Relaxed structures: Ba2Au7Sn

In Ba2Au7Sn, one Sn atom in 4 was replaced by Zn or Ge. All runs used one cell of 40 atoms, in which the atoms and the lattice relaxed.

Ba2Au7Sn (P-4m2), relaxed in r2SCAN (our DFT code):
{"group": "P-4m2", "cell": {"a": 4.588, "c": 11.8}, "sites": [["Au", "1a", 0, 0, 0], ["Au", "1b", 0.5, 0.5, 0], ["Au", "1c", 0.5, 0.5, 0.5], ["Au", "2g", 0, 0.5, 0.6354], ["Au", "2g", 0, 0.5, 0.8639], ["Ba", "2g", 0, 0.5, 0.2365], ["Sn", "1d", 0, 0, 0.5]]}

Ba2Au7Sn (P-4m2), relaxed in PBEsol (our DFT code):
{"group": "P-4m2", "cell": {"a": 4.437, "c": 12.095}, "sites": [["Au", "1a", 0, 0, 0], ["Au", "1b", 0.5, 0.5, 0], ["Au", "1c", 0.5, 0.5, 0.5], ["Au", "2g", 0, 0.5, 0.6409], ["Au", "2g", 0, 0.5, 0.8619], ["Ba", "2g", 0, 0.5, 0.2368], ["Sn", "1d", 0, 0, 0.5]]}

Ba2Au7Sn (P-4m2), relaxed in BEEF-vdW (VASP):
{"group": "P-4m2", "cell": {"a": 4.599, "c": 12.478}, "sites": [["Au", "1a", 0, 0, 0], ["Au", "1b", 0.5, 0.5, 0], ["Au", "1c", 0.5, 0.5, 0.5], ["Au", "2g", 0, 0.5, 0.6415], ["Au", "2g", 0, 0.5, 0.8613], ["Ba", "2g", 0, 0.5, 0.2336], ["Sn", "1d", 0, 0, 0.5]]}

Zn substituting for Sn in Ba2Au7Sn (P-4m2), 1 in 4, relaxed in r2SCAN (our DFT code):
{"group": "I-4m2", "cell": {"a": 9.221, "c": 23.235}, "sites": [["Au", "2c", 0, 0.5, 0.25], ["Au", "2d", 0, 0.5, 0.75], ["Au", "4e", 0, 0, 0.2499], ["Au", "8g", 0.2472, 0.2472, 0], ["Au", "8h", 0.2495, 0.2505, 0.25], ["Au", "8i", 0, 0.2381, 0.0659], ["Au", "8i", 0, 0.2496, 0.6819], ["Au", "8i", 0, 0.25, 0.1814], ["Au", "8i", 0, 0.251, 0.566], ["Ba", "8i", 0, 0.2503, 0.3687], ["Ba", "8i", 0, 0.2503, 0.8693], ["Sn", "2b", 0, 0, 0.5], ["Sn", "4f", 0, 0.5, 0.0013], ["Zn", "2a", 0, 0, 0]]}

Zn substituting for Sn in Ba2Au7Sn (P-4m2), 1 in 4, relaxed in PBEsol (our DFT code):
{"group": "I-4m2", "cell": {"a": 8.953, "c": 23.666}, "sites": [["Au", "2c", 0, 0.5, 0.25], ["Au", "2d", 0, 0.5, 0.75], ["Au", "4e", 0, 0, 0.2496], ["Au", "8g", 0.247, 0.247, 0], ["Au", "8h", 0.2491, 0.2509, 0.25], ["Au", "8i", 0, 0.2384, 0.068], ["Au", "8i", 0, 0.2492, 0.6813], ["Au", "8i", 0, 0.2502, 0.1805], ["Au", "8i", 0, 0.2511, 0.5685], ["Ba", "8i", 0, 0.2504, 0.369], ["Ba", "8i", 0, 0.251, 0.8692], ["Sn", "2b", 0, 0, 0.5], ["Sn", "4f", 0, 0.5, 0.0012], ["Zn", "2a", 0, 0, 0]]}

Zn substituting for Sn in Ba2Au7Sn (P-4m2), 1 in 4, relaxed in BEEF-vdW (VASP):
{"group": "I-4m2", "cell": {"a": 9.272, "c": 24.449}, "sites": [["Au", "2c", 0, 0.5, 0.25], ["Au", "2d", 0, 0.5, 0.75], ["Au", "4e", 0, 0, 0.2487], ["Au", "8g", 0.2494, 0.2494, 0], ["Au", "8h", 0.2476, 0.2524, 0.25], ["Au", "8i", 0, 0.2371, 0.0675], ["Au", "8i", 0, 0.2481, 0.6816], ["Au", "8i", 0, 0.2511, 0.1794], ["Au", "8i", 0, 0.2525, 0.5696], ["Ba", "8i", 0, 0.2498, 0.3678], ["Ba", "8i", 0, 0.2514, 0.8675], ["Sn", "2b", 0, 0, 0.5], ["Sn", "4f", 0, 0.5, 0.0011], ["Zn", "2a", 0, 0, 0]]}

Ge substituting for Sn in Ba2Au7Sn (P-4m2), 1 in 4, relaxed in r2SCAN (our DFT code):
{"group": "I-4m2", "cell": {"a": 9.429, "c": 22.345}, "sites": [["Au", "2c", 0, 0.5, 0.25], ["Au", "2d", 0, 0.5, 0.75], ["Au", "4e", 0, 0, 0.2457], ["Au", "8g", 0.2417, 0.2417, 0.5], ["Au", "8h", 0.2429, 0.2571, 0.25], ["Au", "8i", 0, 0.2345, 0.057], ["Au", "8i", 0, 0.2474, 0.6872], ["Au", "8i", 0, 0.2534, 0.1781], ["Au", "8i", 0, 0.2543, 0.5674], ["Ba", "8i", 0, 0.2484, 0.3686], ["Ba", "8i", 0, 0.2492, 0.8704], ["Ge", "2a", 0, 0, 0], ["Sn", "2b", 0, 0, 0.5], ["Sn", "4f", 0, 0.5, 0.0015]]}

Ge substituting for Sn in Ba2Au7Sn (P-4m2), 1 in 4, relaxed in PBEsol (our DFT code) (doubtful: it relaxed to a cell whose proportions differ from the given one's by over 8%):
{"group": "I-4m2", "cell": {"a": 8.986, "c": 23.523}, "sites": [["Au", "2c", 0, 0.5, 0.25], ["Au", "2d", 0, 0.5, 0.75], ["Au", "4e", 0, 0, 0.2461], ["Au", "8g", 0.241, 0.241, 0.5], ["Au", "8h", 0.2416, 0.2584, 0.25], ["Au", "8i", 0, 0.2339, 0.0627], ["Au", "8i", 0, 0.2469, 0.6851], ["Au", "8i", 0, 0.2531, 0.1768], ["Au", "8i", 0, 0.2536, 0.5722], ["Ba", "8i", 0, 0.2496, 0.3696], ["Ba", "8i", 0, 0.2507, 0.8688], ["Ge", "2a", 0, 0, 0], ["Sn", "2b", 0, 0, 0.5], ["Sn", "4f", 0, 0.5, 0.0004]]}

Ge substituting for Sn in Ba2Au7Sn (P-4m2), 1 in 4, relaxed in BEEF-vdW (VASP) (doubtful: it relaxed to a cell whose proportions differ from the given one's by over 8%):
{"group": "I-4m2", "cell": {"a": 9.317, "c": 24.26}, "sites": [["Au", "2c", 0, 0.5, 0.25], ["Au", "2d", 0, 0.5, 0.75], ["Au", "4e", 0, 0, 0.245], ["Au", "8g", 0.2379, 0.2379, 0.5], ["Au", "8h", 0.2405, 0.2595, 0.25], ["Au", "8i", 0, 0.2295, 0.0623], ["Au", "8i", 0, 0.245, 0.6854], ["Au", "8i", 0, 0.2559, 0.1757], ["Au", "8i", 0, 0.2599, 0.5733], ["Ba", "8i", 0, 0.2478, 0.3687], ["Ba", "8i", 0, 0.251, 0.8663], ["Ge", "2a", 0, 0, 0], ["Sn", "2b", 0, 0, 0.5], ["Sn", "4f", 0, 0.5, 0.0012]]}
